Relaxed structures: AlGaB2P4

In AlGaB2P4, every P atom was replaced by N or As. Each began in the structure of AlGaB2P4, and the atoms and the lattice relaxed within its symmetry.

AlGaB2As4 (P-42m), held on the lattice of AlGaB2P4, relaxed in PBEsol (VASP):
{"group": "P-42m", "cell": {"a": 4.905, "c": 5.182}, "sites": [["Al", "1a", 0, 0, 0], ["As", "4n", 0.2491, 0.2491, 0.2905], ["B", "2f", 0, 0.5, 0.5], ["Ga", "1d", 0.5, 0.5, 0]]}
